Relaxed structures: LaCrP2O8

One point defect at a time was put into LaCrP2O8: O vacancy (3-fold site); Cr-on-P antisite. The perfect cell has 36 atoms. Its lattice was held, and the atoms relaxed.

LaCrP2O8 (P-3), spin-polarized, relaxed in r2SCAN:
{"group": "P-3", "cell": {"a": 4.887, "c": 6.905}, "sites": [["Cr", "1b", 0, 0, 0.5], ["La", "1a", 0, 0, 0], ["O", "2d", "1/3", "2/3", 0.0306], ["O", "6g", 0.0748, 0.3372, 0.3177], ["P", "2d", "1/3", "2/3", 0.2529]]}

LaCrP2O8 (P-3), spin-polarized, relaxed in PBEsol:
{"group": "P-3", "cell": {"a": 4.882, "c": 6.843}, "sites": [["Cr", "1b", 0, 0, 0.5], ["La", "1a", 0, 0, 0], ["O", "2d", "1/3", "2/3", 0.0257], ["O", "6g", 0.0741, 0.3345, 0.3165], ["P", "2d", "1/3", "2/3", 0.2509]]}

LaCrP2O8 (P-3), spin-polarized, relaxed in r2SCAN+rVV10:
{"group": "P-3", "cell": {"a": 4.834, "c": 6.901}, "sites": [["Cr", "1b", 0, 0, 0.5], ["La", "1a", 0, 0, 0], ["O", "2d", "1/3", "2/3", 0.0315], ["O", "6g", 0.0643, 0.3372, 0.3185], ["P", "2d", "1/3", "2/3", 0.2542]]}

A neutral O vacancy (3-fold site) in LaCrP2O8 (P-3), 36-atom cell, spin-polarized, relaxed in r2SCAN:
35
Lattice="4.8873 0 6.9053 -2.4436 4.2325 6.9053 -2.4436 -4.2325 6.9053" pbc="T T T"
Cr 0.016 0.209 3.368
O 0.442 -1.369 4.607
O -1.491 0.355 4.572
O 0.99 1.183 4.706
La 0.011 -0.03 6.903
O 2.471 -1.412 7.057
O -0.059 2.862 7.114
O -2.55 -1.882 7.394
P 2.489 -1.35 8.585
P -0.031 2.866 8.65
P -2.44 -1.727 8.949
O 3.89 -0.841 8.97
O 1.427 -0.342 9.045
O -0.995 -1.134 9.123
O -0.483 1.473 9.107
O -0.963 4.016 9.072
Cr -0.021 0.004 10.352
O 0.97 -3.853 11.611
O -1.455 0.348 11.615
O -3.853 1.121 11.601
O 0.975 1.137 11.593
O 0.466 -1.384 11.678
O 2.845 2.807 11.705
P 2.411 1.369 12.047
P -2.41 1.48 12.016
P -0.021 -2.788 12.087
O -0.105 -2.826 13.615
O 2.442 1.177 13.576
O -2.413 1.53 13.554
La -4.802 -0.001 13.734
La 0.053 -0.037 13.856
O -1.033 -1.064 15.994
O -0.243 1.459 15.99
O 1.459 -0.533 16.122
Cr 0.021 -0.003 17.282

A neutral O vacancy (3-fold site) in LaCrP2O8 (P-3), 36-atom cell, spin-polarized, relaxed in PBEsol:
35
Lattice="4.8823 0 6.8426 -2.4411 4.2282 6.8426 -2.4411 -4.2282 6.8426" pbc="T T T"
Cr 0.014 0.22 3.328
O -1.473 0.35 4.538
O 0.443 -1.352 4.561
O 0.979 1.179 4.663
O 0.022 -2.68 6.617
O 2.312 1.41 6.68
La 0.021 -0.025 6.834
O 2.47 -1.412 6.957
O -0.073 2.865 7.016
O -2.564 -1.901 7.316
P 2.487 -1.351 8.491
P -0.032 2.864 8.559
P -2.439 -1.743 8.876
O 3.892 -0.826 8.878
O -0.992 -1.126 9.032
O 1.413 -0.346 8.956
O -0.478 1.458 9.013
O -0.971 4.021 8.984
Cr -0.024 0 10.257
O 0.983 -3.848 11.519
O -1.436 0.348 11.528
O -3.851 1.111 11.498
O 0.967 1.127 11.489
O 0.466 -1.371 11.58
O 2.84 2.81 11.604
P 2.409 1.363 11.948
P -2.404 1.487 11.916
P -0.023 -2.783 11.99
O 2.436 1.161 13.482
La -4.783 -0.001 13.609
La 0.07 -0.039 13.733
O -1.025 -1.053 15.837
O -0.229 1.443 15.833
O 1.446 -0.542 15.979
Cr 0.022 -0.006 17.126

A neutral O vacancy (3-fold site) in LaCrP2O8 (P-3), 36-atom cell, spin-polarized, relaxed in r2SCAN+rVV10:
35
Lattice="4.8343 0 6.9013 -2.4171 4.1866 6.9013 -2.4171 -4.1866 6.9013" pbc="T T T"
Cr 0.016 0.203 3.367
O 0.482 -1.351 4.607
O -1.504 0.307 4.56
O 0.95 1.214 4.706
La -0.012 -0.033 6.906
O 2.444 -1.396 7.058
O -0.052 2.822 7.119
O -2.52 -1.815 7.373
P 2.458 -1.337 8.588
P -0.03 2.828 8.658
P -2.413 -1.698 8.935
O 3.879 -0.888 8.975
O 1.439 -0.284 9.045
O -0.948 -1.162 9.12
O -0.534 1.453 9.113
O -0.922 4.011 9.074
Cr -0.018 0.004 10.349
O 0.929 -3.86 11.594
O -1.468 0.301 11.601
O -3.842 1.156 11.587
O 0.937 1.169 11.591
O 0.508 -1.373 11.665
O 2.865 2.778 11.689
P 2.384 1.356 12.032
P -2.387 1.462 12.001
P -0.023 -2.761 12.071
O -2.391 1.5 13.541
O -0.092 -2.8 13.602
O 2.421 1.176 13.565
La -4.761 0 13.724
La 0.052 -0.047 13.852
O -0.995 -1.111 15.997
O -0.31 1.44 15.983
O 1.475 -0.474 16.115
Cr 0.016 -0.003 17.27

A neutral Cr-on-P antisite in LaCrP2O8 (P-3), 36-atom cell, spin-polarized, relaxed in r2SCAN:
{"group": "R3", "cell": {"a": 8.465, "c": 20.716}, "sites": [["Cr", "3a", 0, 0, 0.5827], ["Cr", "9b", 0.0022, 0.6625, 0.5001], ["La", "9b", 0.002, 0.6579, 0.6667], ["O", "3a", 0, 0, 0.3233], ["O", "3a", 0, 0, 0.6629], ["O", "3a", 0, 0, 0.9866], ["O", "9b", 0.0085, 0.3366, 0.0105], ["O", "9b", 0.0595, 0.8646, 0.2276], ["O", "9b", 0.074, 0.853, 0.563], ["O", "9b", 0.0809, 0.882, 0.8907], ["O", "9b", 0.196, 0.3977, 0.771], ["O", "9b", 0.1961, 0.3982, 0.1086], ["O", "9b", 0.1975, 0.3969, 0.4384], ["P", "3a", 0, 0, 0.2491], ["P", "3a", 0, 0, 0.9122], ["P", "9b", 0.0002, 0.3315, 0.4179]]}

A neutral Cr-on-P antisite in LaCrP2O8 (P-3), 36-atom cell, spin-polarized, relaxed in PBEsol:
{"group": "R3", "cell": {"a": 8.456, "c": 20.528}, "sites": [["Cr", "3a", 0, 0, 0.5832], ["Cr", "9b", 0.0023, 0.6635, 0.5003], ["La", "9b", 0.0023, 0.658, 0.6666], ["O", "3a", 0, 0, 0.325], ["O", "3a", 0, 0, 0.664], ["O", "3a", 0, 0, 0.9883], ["O", "9b", 0.0086, 0.3363, 0.0089], ["O", "9b", 0.0593, 0.8631, 0.228], ["O", "9b", 0.0728, 0.8512, 0.5631], ["O", "9b", 0.0809, 0.8806, 0.8911], ["O", "9b", 0.1972, 0.397, 0.7708], ["O", "9b", 0.1973, 0.3977, 0.1082], ["O", "9b", 0.1976, 0.8015, 0.438], ["P", "3a", 0, 0, 0.2499], ["P", "3a", 0, 0, 0.9129], ["P", "9b", 0.0001, 0.3315, 0.4173]]}

A neutral Cr-on-P antisite in LaCrP2O8 (P-3), 36-atom cell, spin-polarized, relaxed in r2SCAN+rVV10:
{"group": "R3", "cell": {"a": 8.373, "c": 20.704}, "sites": [["Cr", "3a", 0, 0, 0.915], ["Cr", "9b", 0.0021, 0.6625, 0.8334], ["La", "9b", 0.0023, 0.6604, 0], ["O", "3a", 0, 0, 0.32], ["O", "3a", 0, 0, 0.6565], ["O", "3a", 0, 0, 0.9954], ["O", "9b", 0.0069, 0.3363, 0.3441], ["O", "9b", 0.0664, 0.8679, 0.5608], ["O", "9b", 0.0811, 0.8567, 0.8957], ["O", "9b", 0.0861, 0.8845, 0.224], ["O", "9b", 0.1993, 0.4044, 0.1049], ["O", "9b", 0.1996, 0.4049, 0.4419], ["O", "9b", 0.2009, 0.4036, 0.772], ["P", "3a", 0, 0, 0.2454], ["P", "3a", 0, 0, 0.5823], ["P", "9b", 0.0003, 0.3315, 0.7517]]}
